Relaxed structures: Sr2PtO2S2

Hydrostatic pressure was applied to Sr2PtO2S2. The atoms and the lattice relaxed at each pressure.

Sr2PtO2S2 (Imm2), at 3 GPa, relaxed in PBE (GPAW):
{"group": "Imm2", "cell": {"a": 4.073, "b": 4.555, "c": 14.011}, "sites": [["O", "2a", 0, 0, 0.8382], ["O", "2b", 0, 0.5, 0.454], ["Pt", "2a", 0, 0, 0.9832], ["S", "2a", 0, 0, 0.1601], ["S", "2b", 0, 0.5, 0.0228], ["Sr", "2a", 0, 0, 0.3691], ["Sr", "2a", 0, 0, 0.6726]]}

Sr2PtO2S2 (Imm2), at 6 GPa, relaxed in PBE (GPAW):
{"group": "Imm2", "cell": {"a": 4.028, "b": 4.511, "c": 13.887}, "sites": [["O", "2a", 0, 0, 0.8378], ["O", "2b", 0, 0.5, 0.4543], ["Pt", "2a", 0, 0, 0.9836], ["S", "2a", 0, 0, 0.1608], ["S", "2b", 0, 0.5, 0.0231], ["Sr", "2a", 0, 0, 0.3681], ["Sr", "2a", 0, 0, 0.6722]]}

Sr2PtO2S2 (Imm2), at 9 GPa, relaxed in PBE (GPAW):
{"group": "Imm2", "cell": {"a": 3.99, "b": 4.472, "c": 13.778}, "sites": [["O", "2a", 0, 0, 0.8374], ["O", "2b", 0, 0.5, 0.4546], ["Pt", "2a", 0, 0, 0.9839], ["S", "2a", 0, 0, 0.1614], ["S", "2b", 0, 0.5, 0.0234], ["Sr", "2a", 0, 0, 0.3674], ["Sr", "2a", 0, 0, 0.6719]]}
